Relaxed structures: PdSeS

One point defect at a time was put into PdSeS: Se vacancy; Pd-on-Se antisite. The perfect cell has 24 atoms. Its lattice was held, and the atoms relaxed.

A neutral Pd-on-Se antisite in PdSeS (P21/c), 24-atom cell, relaxed in rev-vdW-DF2 (VASP):
24
Lattice="-5.729 0 -5.6534 5.7785 0 -5.7042 -0.0248 -7.4138 5.6788" pbc="T T T"
Se -0.39 -0.445 -8.893
Pd 2.83 -0.056 -8.464
Pd -2.806 -0.007 -8.42
Se -0.594 -2.871 -6.463
Pd 0.017 -7.27 -5.596
Pd 0.024 -0.241 -5.588
Se 0.638 -4.505 -5.13
S -3.558 -0.554 -4.989
S 2.296 -0.649 -4.977
S 3.513 -4.377 -3.55
S -2.201 -4.259 -3.547
Se -0.733 -0.905 -3.353
Pd 0.014 -3.602 -2.917
S -3.552 -3.211 -2.296
S 2.273 -3.107 -2.348
Pd 0.62 -6.109 -1.905
S 3.436 -6.869 -0.592
Se -0.65 -2.903 -0.622
S -2.174 -6.906 -0.532
Pd -2.877 -3.77 -0.069
Pd 2.901 -3.69 -0.131
Se 0.69 -4.65 0.379
Pd -0.014 -3.911 2.728
Se 0.617 -6.68 3.453
